Relaxed structures: SiSSe

In SiSSe, one Si atom in 8 was replaced by In, Sn or Sb. All runs used one cell of 24 atoms, in which the atoms and the lattice relaxed.

SiSSe (Cmmm), relaxed in LDA (VASP):
{"group": "Cmmm", "cell": {"a": 8.148, "b": 9.77, "c": 3.475}, "sites": [["S", "4g", 0.199, 0, 0], ["Se", "4j", 0, 0.294, 0.5], ["Si", "4i", 0, 0.1418, 0]]}

SiSSe (Cmmm), relaxed in r2SCAN+D3(BJ)-ATM (our DFT code):
{"group": "Cmmm", "cell": {"a": 8.605, "b": 9.966, "c": 3.507}, "sites": [["S", "4g", 0.1882, 0, 0], ["Se", "4j", 0, 0.2866, 0.5], ["Si", "4i", 0, 0.1389, 0]]}

SiSSe (Cmmm), relaxed in HSE06+D3(BJ) (our DFT code):
{"group": "Cmmm", "cell": {"a": 8.222, "b": 9.82, "c": 3.475}, "sites": [["S", "4g", 0.196, 0, 0], ["Se", "4j", 0, 0.2903, 0.5], ["Si", "4i", 0, 0.1406, 0]]}

In substituting for Si in SiSSe (Cmmm), 1 in 8, relaxed in r2SCAN+D3(BJ) (our DFT code):
{"group": "Imm2", "cell": {"a": 7.67, "b": 14.218, "c": 10.994}, "sites": [["In", "2b", 0, 0.5, 0.1432], ["S", "4c", 0.2119, 0, 0.9959], ["S", "4c", 0.2243, 0.5, 0.9805], ["S", "8e", 0.2102, 0.2516, 0.0017], ["Se", "4d", 0, 0.1208, 0.2566], ["Se", "4d", 0, 0.1258, 0.7397], ["Se", "4d", 0, 0.3547, 0.2801], ["Se", "4d", 0, 0.3725, 0.7361], ["Si", "2a", 0, 0, 0.122], ["Si", "2a", 0, 0, 0.8706], ["Si", "2b", 0, 0.5, 0.8713], ["Si", "4d", 0, 0.2478, 0.1296], ["Si", "4d", 0, 0.2517, 0.8745]]}

In substituting for Si in SiSSe (Cmmm), 1 in 8, relaxed in rVV10 (our DFT code):
{"group": "Imm2", "cell": {"a": 7.525, "b": 14.486, "c": 11.056}, "sites": [["In", "2b", 0, 0.5, 0.855], ["S", "4c", 0.2181, 0, 0.0041], ["S", "4c", 0.2319, 0.5, 0.0194], ["S", "8e", 0.2167, 0.2507, 0.9985], ["Se", "4d", 0, 0.1209, 0.7404], ["Se", "4d", 0, 0.1257, 0.264], ["Se", "4d", 0, 0.3538, 0.7165], ["Se", "4d", 0, 0.3725, 0.2667], ["Si", "2a", 0, 0, 0.131], ["Si", "2a", 0, 0, 0.8767], ["Si", "2b", 0, 0.5, 0.1278], ["Si", "4d", 0, 0.2475, 0.87], ["Si", "4d", 0, 0.2514, 0.1266]]}

In substituting for Si in SiSSe (Cmmm), 1 in 8, relaxed in LDA (VASP):
{"group": "Imm2", "cell": {"a": 7.224, "b": 14.123, "c": 10.795}, "sites": [["In", "2b", 0, 0.5, 0.1438], ["S", "4c", 0.2251, 0, 0.9967], ["S", "4c", 0.2386, 0.5, 0.981], ["S", "8e", 0.2239, 0.2506, 0.0013], ["Se", "4d", 0, 0.1215, 0.2633], ["Se", "4d", 0, 0.1256, 0.7334], ["Se", "4d", 0, 0.3554, 0.2854], ["Se", "4d", 0, 0.3726, 0.7303], ["Si", "2a", 0, 0, 0.1252], ["Si", "2a", 0, 0, 0.8688], ["Si", "2b", 0, 0.5, 0.8705], ["Si", "4d", 0, 0.248, 0.1308], ["Si", "4d", 0, 0.2513, 0.8724]]}

In substituting for Si in SiSSe (Cmmm), 1 in 8, relaxed in optPBE-vdW (VASP):
{"group": "Imm2", "cell": {"a": 7.676, "b": 14.483, "c": 11.324}, "sites": [["In", "2b", 0, 0.5, 0.1405], ["S", "4c", 0.2136, 0, 0.9961], ["S", "4c", 0.2273, 0.5, 0.9803], ["S", "8e", 0.2123, 0.2508, 0.0016], ["Se", "4d", 0, 0.1207, 0.2532], ["Se", "4d", 0, 0.1258, 0.7431], ["Se", "4d", 0, 0.3541, 0.276], ["Se", "4d", 0, 0.3724, 0.74], ["Si", "2a", 0, 0, 0.1203], ["Si", "2a", 0, 0, 0.8726], ["Si", "2b", 0, 0.5, 0.8748], ["Si", "4d", 0, 0.2473, 0.1271], ["Si", "4d", 0, 0.2516, 0.8767]]}

In substituting for Si in SiSSe (Cmmm), 1 in 8, relaxed in r2SCAN+D3(BJ)-ATM (our DFT code):
{"group": "Imm2", "cell": {"a": 7.86, "b": 14.204, "c": 10.955}, "sites": [["In", "2b", 0, 0.5, 0.8556], ["S", "4c", 0.2068, 0, 0.0044], ["S", "4c", 0.2187, 0.5, 0.0196], ["S", "8e", 0.205, 0.2523, 0.9981], ["Se", "4d", 0, 0.1206, 0.7426], ["Se", "4d", 0, 0.1259, 0.2614], ["Se", "4d", 0, 0.3548, 0.7182], ["Se", "4d", 0, 0.3727, 0.2652], ["Si", "2a", 0, 0, 0.1303], ["Si", "2a", 0, 0, 0.8777], ["Si", "2b", 0, 0.5, 0.13], ["Si", "4d", 0, 0.2479, 0.8693], ["Si", "4d", 0, 0.2519, 0.1263]]}

In substituting for Si in SiSSe (Cmmm), 1 in 8, relaxed in HSE06+D3(BJ) (our DFT code):
{"group": "Imm2", "cell": {"a": 7.246, "b": 14.127, "c": 10.908}, "sites": [["In", "2b", 0, 0.5, 0.8583], ["S", "4c", 0.2233, 0, 0.0032], ["S", "4c", 0.2369, 0.5, 0.0197], ["S", "8e", 0.222, 0.2508, 0.9985], ["Se", "4d", 0, 0.1214, 0.7414], ["Se", "4d", 0, 0.1258, 0.2615], ["Se", "4d", 0, 0.3551, 0.7193], ["Se", "4d", 0, 0.3724, 0.2651], ["Si", "2a", 0, 0, 0.1292], ["Si", "2a", 0, 0, 0.8766], ["Si", "2b", 0, 0.5, 0.1284], ["Si", "4d", 0, 0.2478, 0.8708], ["Si", "4d", 0, 0.2514, 0.1256]]}

Sn substituting for Si in SiSSe (Cmmm), 1 in 8, relaxed in r2SCAN+D3(BJ) (our DFT code):
{"group": "Imm2", "cell": {"a": 8.504, "b": 14.208, "c": 10.107}, "sites": [["S", "4c", 0.1908, 0, 0.9979], ["S", "4c", 0.2, 0.5, 0.9823], ["S", "8e", 0.1897, 0.2508, 0.0015], ["Se", "4d", 0, 0.1214, 0.2811], ["Se", "4d", 0, 0.1254, 0.718], ["Se", "4d", 0, 0.3581, 0.3006], ["Se", "4d", 0, 0.3727, 0.7136], ["Si", "2a", 0, 0, 0.1348], ["Si", "2a", 0, 0, 0.861], ["Si", "2b", 0, 0.5, 0.8558], ["Si", "4d", 0, 0.2458, 0.139], ["Si", "4d", 0, 0.2509, 0.863], ["Sn", "2b", 0, 0.5, 0.1516]]}

Sn substituting for Si in SiSSe (Cmmm), 1 in 8, relaxed in rVV10 (our DFT code):
{"group": "Imm2", "cell": {"a": 8.428, "b": 14.438, "c": 10.093}, "sites": [["S", "4c", 0.1943, 0, 0.9973], ["S", "4c", 0.2042, 0.5, 0.9821], ["S", "8e", 0.1932, 0.251, 0.0015], ["Se", "4d", 0, 0.1213, 0.2862], ["Se", "4d", 0, 0.1254, 0.7119], ["Se", "4d", 0, 0.3571, 0.3075], ["Se", "4d", 0, 0.3729, 0.708], ["Si", "2a", 0, 0, 0.1368], ["Si", "2a", 0, 0, 0.8577], ["Si", "2b", 0, 0.5, 0.8538], ["Si", "4d", 0, 0.2457, 0.1416], ["Si", "4d", 0, 0.251, 0.8603], ["Sn", "2b", 0, 0.5, 0.1559]]}

Sn substituting for Si in SiSSe (Cmmm), 1 in 8, relaxed in LDA (VASP):
{"group": "Imm2", "cell": {"a": 8.1, "b": 14.082, "c": 9.948}, "sites": [["S", "4c", 0.2005, 0, 0.998], ["S", "4c", 0.2101, 0.5, 0.9824], ["S", "8e", 0.1994, 0.251, 0.0013], ["Se", "4d", 0, 0.1218, 0.2872], ["Se", "4d", 0, 0.1253, 0.7118], ["Se", "4d", 0, 0.3582, 0.3069], ["Se", "4d", 0, 0.3728, 0.7074], ["Si", "2a", 0, 0, 0.1372], ["Si", "2a", 0, 0, 0.8588], ["Si", "2b", 0, 0.5, 0.8536], ["Si", "4d", 0, 0.2462, 0.1412], ["Si", "4d", 0, 0.251, 0.8606], ["Sn", "2b", 0, 0.5, 0.1537]]}

Sn substituting for Si in SiSSe (Cmmm), 1 in 8, relaxed in optPBE-vdW (VASP):
{"group": "Imm2", "cell": {"a": 8.719, "b": 14.44, "c": 10.246}, "sites": [["S", "4c", 0.1877, 0, 0.9978], ["S", "4c", 0.1973, 0.5, 0.9819], ["S", "8e", 0.1867, 0.2507, 0.0016], ["Se", "4d", 0, 0.1213, 0.2819], ["Se", "4d", 0, 0.1254, 0.717], ["Se", "4d", 0, 0.3574, 0.3016], ["Se", "4d", 0, 0.3727, 0.7128], ["Si", "2a", 0, 0, 0.1349], ["Si", "2a", 0, 0, 0.8606], ["Si", "2b", 0, 0.5, 0.8558], ["Si", "4d", 0, 0.2455, 0.1393], ["Si", "4d", 0, 0.2509, 0.8628], ["Sn", "2b", 0, 0.5, 0.1522]]}

Sn substituting for Si in SiSSe (Cmmm), 1 in 8, relaxed in r2SCAN+D3(BJ)-ATM (our DFT code):
{"group": "Imm2", "cell": {"a": 8.572, "b": 14.22, "c": 10.142}, "sites": [["S", "4c", 0.1893, 0, 0.9979], ["S", "4c", 0.1985, 0.5, 0.9823], ["S", "8e", 0.1883, 0.2507, 0.0015], ["Se", "4d", 0, 0.1214, 0.2802], ["Se", "4d", 0, 0.1253, 0.719], ["Se", "4d", 0, 0.3581, 0.2995], ["Se", "4d", 0, 0.3727, 0.7146], ["Si", "2a", 0, 0, 0.1343], ["Si", "2a", 0, 0, 0.8615], ["Si", "2b", 0, 0.5, 0.8562], ["Si", "4d", 0, 0.2457, 0.1386], ["Si", "4d", 0, 0.2509, 0.8635], ["Sn", "2b", 0, 0.5, 0.151]]}

Sn substituting for Si in SiSSe (Cmmm), 1 in 8, relaxed in HSE06+D3(BJ) (our DFT code):
{"group": "Imm2", "cell": {"a": 8.172, "b": 14.085, "c": 10.012}, "sites": [["S", "4c", 0.1977, 0, 0.998], ["S", "4c", 0.2071, 0.5, 0.9826], ["S", "8e", 0.1965, 0.2511, 0.0014], ["Se", "4d", 0, 0.1217, 0.2832], ["Se", "4d", 0, 0.1253, 0.7158], ["Se", "4d", 0, 0.3584, 0.3026], ["Se", "4d", 0, 0.3728, 0.7114], ["Si", "2a", 0, 0, 0.1359], ["Si", "2a", 0, 0, 0.8602], ["Si", "2b", 0, 0.5, 0.8549], ["Si", "4d", 0, 0.2461, 0.1399], ["Si", "4d", 0, 0.251, 0.862], ["Sn", "2b", 0, 0.5, 0.1522]]}

Sb substituting for Si in SiSSe (Cmmm), 1 in 8, spin-polarized, relaxed in r2SCAN+D3(BJ) (our DFT code):
{"group": "Imm2", "cell": {"a": 8.495, "b": 14.362, "c": 10.099}, "sites": [["S", "4c", 0.1912, 0, 0.9947], ["S", "4c", 0.1994, 0.5, 0.9807], ["S", "8e", 0.1898, 0.2504, 0.002], ["Sb", "2b", 0, 0.5, 0.1568], ["Se", "4d", 0, 0.1189, 0.2789], ["Se", "4d", 0, 0.1259, 0.7171], ["Se", "4d", 0, 0.3483, 0.3068], ["Se", "4d", 0, 0.3723, 0.7142], ["Si", "2a", 0, 0, 0.1316], ["Si", "2a", 0, 0, 0.8581], ["Si", "2b", 0, 0.5, 0.8537], ["Si", "4d", 0, 0.2434, 0.1401], ["Si", "4d", 0, 0.2505, 0.8635]]}

Sb substituting for Si in SiSSe (Cmmm), 1 in 8, spin-polarized, relaxed in rVV10 (our DFT code) (doubtful):
{"group": "Imm2", "cell": {"a": 8.406, "b": 14.58, "c": 10.087}, "sites": [["S", "4c", 0.195, 0, 0.995], ["S", "4c", 0.2044, 0.5, 0.9794], ["S", "8e", 0.1937, 0.2506, 0.0019], ["Sb", "2b", 0, 0.5, 0.1606], ["Se", "4d", 0, 0.1195, 0.285], ["Se", "4d", 0, 0.1258, 0.7113], ["Se", "4d", 0, 0.3476, 0.3129], ["Se", "4d", 0, 0.3723, 0.7081], ["Si", "2a", 0, 0, 0.1348], ["Si", "2a", 0, 0, 0.8557], ["Si", "2b", 0, 0.5, 0.8512], ["Si", "4d", 0, 0.2436, 0.1425], ["Si", "4d", 0, 0.2506, 0.8607]]}

Sb substituting for Si in SiSSe (Cmmm), 1 in 8, spin-polarized, relaxed in LDA (VASP) (doubtful):
{"group": "Imm2", "cell": {"a": 8.045, "b": 14.199, "c": 9.955}, "sites": [["S", "4c", 0.202, 0, 0.9968], ["S", "4c", 0.2117, 0.5, 0.9776], ["S", "8e", 0.2008, 0.2509, 0.0018], ["Sb", "2b", 0, 0.5, 0.1569], ["Se", "4d", 0, 0.1206, 0.2865], ["Se", "4d", 0, 0.1254, 0.7123], ["Se", "4d", 0, 0.3498, 0.3125], ["Se", "4d", 0, 0.3717, 0.707], ["Si", "2a", 0, 0, 0.1362], ["Si", "2a", 0, 0, 0.858], ["Si", "2b", 0, 0.5, 0.8498], ["Si", "4d", 0, 0.2446, 0.142], ["Si", "4d", 0, 0.2507, 0.8612]]}

Sb substituting for Si in SiSSe (Cmmm), 1 in 8, spin-polarized, relaxed in optPBE-vdW (VASP) (doubtful):
{"group": "Imm2", "cell": {"a": 8.686, "b": 14.591, "c": 10.242}, "sites": [["S", "4c", 0.1885, 0, 0.0051], ["S", "4c", 0.1975, 0.5, 0.0195], ["S", "8e", 0.1874, 0.2501, 0.9982], ["Sb", "2b", 0, 0.5, 0.8418], ["Se", "4d", 0, 0.1191, 0.7199], ["Se", "4d", 0, 0.1259, 0.2839], ["Se", "4d", 0, 0.3472, 0.693], ["Se", "4d", 0, 0.3724, 0.2864], ["Si", "2a", 0, 0, 0.1421], ["Si", "2a", 0, 0, 0.8678], ["Si", "2b", 0, 0.5, 0.1458], ["Si", "4d", 0, 0.243, 0.8602], ["Si", "4d", 0, 0.2504, 0.1369]]}

Sb substituting for Si in SiSSe (Cmmm), 1 in 8, spin-polarized, relaxed in r2SCAN+D3(BJ)-ATM (our DFT code):
{"group": "Imm2", "cell": {"a": 8.564, "b": 14.377, "c": 10.132}, "sites": [["S", "4c", 0.1897, 0, 0.9946], ["S", "4c", 0.1978, 0.5, 0.9809], ["S", "8e", 0.1883, 0.2503, 0.002], ["Sb", "2b", 0, 0.5, 0.1565], ["Se", "4d", 0, 0.1188, 0.278], ["Se", "4d", 0, 0.1259, 0.718], ["Se", "4d", 0, 0.3481, 0.3058], ["Se", "4d", 0, 0.3723, 0.7151], ["Si", "2a", 0, 0, 0.1311], ["Si", "2a", 0, 0, 0.8585], ["Si", "2b", 0, 0.5, 0.8542], ["Si", "4d", 0, 0.2432, 0.1397], ["Si", "4d", 0, 0.2504, 0.8639]]}
